Relaxed structures: SrY2S3

The crystal structure of SrY2S3 was changed from P-3m1 (form 1) to Immm or P-3m1 (form 2). The composition was held, and the atoms and the lattice relaxed within each structure's symmetry.

SrY2S3 (P-3m1), started as P-3m1 (form 1), relaxed in r2SCAN (VASP):
{"group": "P-3m1", "cell": {"a": 3.992, "c": 19.861}, "sites": [["S", "2c", 0, 0, 0.2355], ["S", "2d", "1/3", "2/3", 0.4211], ["S", "2d", "1/3", "2/3", 0.9216], ["Sr", "2d", "1/3", "2/3", 0.6715], ["Y", "1a", 0, 0, 0], ["Y", "1b", 0, 0, 0.5], ["Y", "2d", "1/3", "2/3", 0.1553]]}

SrY2S3 (P-3m1), started as P-3m1 (form 1), relaxed in PBEsol (VASP):
{"group": "P-3m1", "cell": {"a": 3.942, "c": 19.637}, "sites": [["S", "2c", 0, 0, 0.2354], ["S", "2d", "1/3", "2/3", 0.421], ["S", "2d", "1/3", "2/3", 0.9217], ["Sr", "2d", "1/3", "2/3", 0.6716], ["Y", "1a", 0, 0, 0], ["Y", "1b", 0, 0, 0.5], ["Y", "2d", "1/3", "2/3", 0.1553]]}

SrY2S3 (P-3m1), started as P-3m1 (form 1), relaxed in r2SCAN-L (VASP):
{"group": "P-3m1", "cell": {"a": 3.981, "c": 19.789}, "sites": [["S", "2c", 0, 0, 0.2357], ["S", "2d", "1/3", "2/3", 0.4211], ["S", "2d", "1/3", "2/3", 0.9215], ["Sr", "2d", "1/3", "2/3", 0.6714], ["Y", "1a", 0, 0, 0], ["Y", "1b", 0, 0, 0.5], ["Y", "2d", "1/3", "2/3", 0.1553]]}

SrY2S3 (Immm), relaxed in PBEsol (VASP):
{"group": "Immm", "cell": {"a": 3.939, "b": 5.617, "c": 11.912}, "sites": [["S", "2d", 0, 0.5, 0], ["S", "4j", 0, 0.5, 0.3229], ["Sr", "2a", 0, 0, 0], ["Y", "4i", 0, 0, 0.3374]]}

SrY2S3 (Immm), relaxed in r2SCAN-L (VASP):
{"group": "Immm", "cell": {"a": 3.98, "b": 5.673, "c": 12.009}, "sites": [["S", "2d", 0, 0.5, 0], ["S", "4j", 0, 0.5, 0.3228], ["Sr", "2a", 0, 0, 0], ["Y", "4i", 0, 0, 0.3377]]}

SrY2S3 (P-3m1), started as P-3m1 (form 2), relaxed in PBEsol (VASP):
{"group": "P-3m1", "cell": {"a": 3.952, "c": 9.786}, "sites": [["S", "1b", 0, 0, 0.5], ["S", "2d", "1/3", "2/3", 0.8145], ["Sr", "1a", 0, 0, 0], ["Y", "2d", "1/3", "2/3", 0.3481]]}

SrY2S3 (P-3m1), started as P-3m1 (form 2), relaxed in r2SCAN-L (VASP):
{"group": "P-3m1", "cell": {"a": 3.995, "c": 9.853}, "sites": [["S", "1b", 0, 0, 0.5], ["S", "2d", "1/3", "2/3", 0.815], ["Sr", "1a", 0, 0, 0], ["Y", "2d", "1/3", "2/3", 0.3493]]}
